Relaxed structures: ZrCd2

Biaxial strain was applied to ZrCd2 in the (001) plane. Positive strain is tensile. The atoms and the rest of the lattice relaxed, so that the only stress is the imposed one.

ZrCd2 (I4/mmm), relaxed in PBEsol (VASP):
{"group": "I4/mmm", "cell": {"a": 3.119, "c": 12.626}, "sites": [["Cd", "4e", 0, 0, 0.331], ["Zr", "2a", 0, 0, 0]]}

ZrCd2 (I4/mmm), -3% biaxial strain in the (001) plane, relaxed in PBEsol (VASP):
{"group": "I4/mmm", "cell": {"a": 3.024, "c": 13.16}, "sites": [["Cd", "4e", 0, 0, 0.3319], ["Zr", "2a", 0, 0, 0]]}

ZrCd2 (I4/mmm), -1.5% biaxial strain in the (001) plane, relaxed in PBEsol (VASP):
{"group": "I4/mmm", "cell": {"a": 3.071, "c": 12.872}, "sites": [["Cd", "4e", 0, 0, 0.3314], ["Zr", "2a", 0, 0, 0]]}

ZrCd2 (I4/mmm), +1.5% biaxial strain in the (001) plane, relaxed in PBEsol (VASP):
{"group": "I4/mmm", "cell": {"a": 3.165, "c": 12.398}, "sites": [["Cd", "4e", 0, 0, 0.3306], ["Zr", "2a", 0, 0, 0]]}

ZrCd2 (I4/mmm), +3% biaxial strain in the (001) plane, relaxed in PBEsol (VASP):
{"group": "I4/mmm", "cell": {"a": 3.212, "c": 12.18}, "sites": [["Cd", "4e", 0, 0, 0.3303], ["Zr", "2a", 0, 0, 0]]}

ZrCd2 (I4/mmm), +3% biaxial strain in the (001) plane, other dimensions held, relaxed in PBEsol (VASP):
{"group": "I4/mmm", "cell": {"a": 3.212, "c": 12.631}, "sites": [["Cd", "4e", 0, 0, 0.3318], ["Zr", "2a", 0, 0, 0]]}
